Relaxed structures: HAl5O8

One point defect at a time was put into HAl5O8: O vacancy (site 2 of 4); O vacancy (site 3 of 4); O vacancy (site 4 of 4). The perfect cell has 28 atoms. Its lattice was held, and the atoms relaxed.

A neutral O vacancy (site 2 of 4) in HAl5O8 (P63mc), 28-atom cell, relaxed in r2SCAN:
27
Lattice="5.5769 0 0 -2.7884 4.8297 0 0 0 8.7621" pbc="T T T"
O 1.519 2.301 0.017
O 4.058 2.301 0.017
Al 0 3.358 0.361
H 2.788 4.825 0.851
Al 2.788 1.662 1.41
O 0 3.229 2.226
O 1.402 0.811 2.298
O 4.174 0.811 2.298
O 2.788 3.257 2.304
Al 0 1.613 3.178
Al -1.394 4.041 3.205
Al 1.394 4.041 3.205
O 0 0.017 4.239
O -1.276 2.486 4.391
O 1.276 2.486 4.391
O 0 4.691 4.399
Al 2.788 1.61 4.807
H 0 0.058 5.216
Al 0 3.199 5.771
O 2.788 1.575 6.625
O 0 1.569 6.672
O -1.4 3.997 6.697
O 1.4 3.997 6.697
Al 1.38 0.775 7.593
Al 4.197 0.775 7.593
Al 2.788 3.192 7.605
O 2.788 4.8 8.636

A neutral O vacancy (site 2 of 4) in HAl5O8 (P63mc), 28-atom cell, relaxed in PBE:
27
Lattice="5.6355 0 0 -2.8177 4.8805 0 0 0 8.8501" pbc="T T T"
O 1.538 2.319 0.019
O 4.097 2.319 0.019
Al 0 3.401 0.353
H 2.818 4.873 0.859
Al 2.818 1.683 1.434
O 0 3.264 2.247
O 1.418 0.819 2.322
O 4.217 0.819 2.322
O 2.818 3.293 2.331
Al 0 1.631 3.206
Al -1.407 4.084 3.235
Al 1.407 4.084 3.235
O 0 0.02 4.277
O -1.289 2.514 4.437
O 1.289 2.514 4.437
O 0 4.74 4.446
Al 2.818 1.627 4.847
H 0 0.069 5.264
Al 0 3.231 5.837
O 0 1.581 6.739
O 2.818 1.589 6.687
O -1.412 4.036 6.772
O 1.412 4.036 6.772
Al 1.394 0.783 7.667
Al 4.242 0.783 7.667
Al 2.818 3.222 7.683
O 2.818 4.849 8.722

A neutral O vacancy (site 3 of 4) in HAl5O8 (P63mc), 28-atom cell, relaxed in r2SCAN:
27
Lattice="5.5769 0 0 -2.7884 4.8297 0 0 0 8.7621" pbc="T T T"
O 2.809 0.134 0.019
O 1.527 2.338 0.011
O 4.077 2.33 0.019
Al 0.013 3.212 0.42
H -2.762 4.814 0.849
Al 2.803 1.602 1.411
O -0.015 3.228 2.228
O 1.37 0.804 2.297
O 2.778 3.241 2.297
Al -0.05 1.59 3.183
Al -1.414 4.036 3.21
Al 1.387 4.078 3.183
O 5.574 0.002 4.262
O -1.29 2.489 4.387
O 1.255 2.495 4.382
O -0.012 4.702 4.387
Al 2.767 1.623 4.793
H 5.552 0.015 5.241
Al 0.014 3.212 5.766
O 2.796 1.605 6.613
O 0.011 1.594 6.682
O -1.379 4.016 6.698
O 1.414 4.023 6.682
Al 1.399 0.795 7.587
Al 4.202 0.794 7.584
Al 2.799 3.221 7.587
O -2.774 4.821 8.631

A neutral O vacancy (site 3 of 4) in HAl5O8 (P63mc), 28-atom cell, relaxed in PBE:
27
Lattice="5.6355 0 0 -2.8177 4.8805 0 0 0 8.8501" pbc="T T T"
O 2.841 0.136 0.022
O 1.546 2.361 0.012
O 4.12 2.352 0.022
Al 0.014 3.246 0.417
H -2.788 4.863 0.856
Al 2.83 1.62 1.433
O -0.016 3.263 2.246
O 1.381 0.812 2.321
O 2.805 3.278 2.321
Al -0.051 1.608 3.215
Al -1.43 4.079 3.24
Al 1.4 4.121 3.215
O 5.632 0.002 4.304
O -1.303 2.516 4.431
O 1.265 2.523 4.428
O -0.013 4.751 4.431
Al 2.795 1.64 4.832
H 5.61 0.014 5.294
Al 0.015 3.245 5.832
O 2.826 1.622 6.675
O 0.012 1.609 6.752
O -1.392 4.057 6.769
O 1.43 4.066 6.752
Al 1.414 0.803 7.662
Al 4.246 0.802 7.66
Al 2.83 3.254 7.662
O -2.802 4.872 8.716

A neutral O vacancy (site 4 of 4) in HAl5O8 (P63mc), 28-atom cell, relaxed in r2SCAN:
27
Lattice="5.5769 0 0 -2.7884 4.8297 0 0 0 8.7621" pbc="T T T"
O 2.788 0.128 0.022
O 1.505 2.351 0.022
O 4.072 2.351 0.022
Al 0 3.22 0.604
H 0 0 0.842
Al 2.788 1.61 1.363
O 1.389 0.802 2.289
O 4.187 0.802 2.289
O 2.788 3.225 2.289
Al 0 1.613 3.192
Al -1.392 4.023 3.192
Al 1.392 4.023 3.192
O 0 0 4.23
O -1.272 2.486 4.371
O 1.272 2.486 4.371
O 0 4.688 4.371
Al 2.788 1.61 4.799
H 0 0 5.21
Al 0 3.22 5.797
O 2.788 1.61 6.614
O 0 1.594 6.67
O -1.408 4.033 6.67
O 1.408 4.033 6.67
Al 1.383 0.799 7.59
Al 4.194 0.799 7.59
Al 2.788 3.233 7.59
O 0 0 8.627

A neutral O vacancy (site 4 of 4) in HAl5O8 (P63mc), 28-atom cell, relaxed in PBE:
27
Lattice="5.6355 0 0 -2.8177 4.8805 0 0 0 8.8501" pbc="T T T"
O 2.818 0.131 0.024
O 1.522 2.375 0.024
O 4.113 2.375 0.024
Al 0 3.254 0.608
H 0 0 0.846
Al 2.818 1.627 1.381
O 1.404 0.811 2.313
O 4.231 0.811 2.313
O 2.818 3.259 2.313
Al 0 1.629 3.223
Al -1.407 4.066 3.223
Al 1.407 4.066 3.223
O 0 0 4.269
O -1.284 2.512 4.416
O 1.284 2.512 4.416
O 0 4.736 4.416
Al 2.818 1.627 4.839
H 0 0 5.259
Al 0 3.254 5.865
O 0 1.611 6.74
O 2.818 1.627 6.677
O -1.423 4.075 6.74
O 1.423 4.075 6.74
Al 1.398 0.807 7.665
Al 4.238 0.807 7.665
Al 2.818 3.267 7.665
O 0 0 8.71
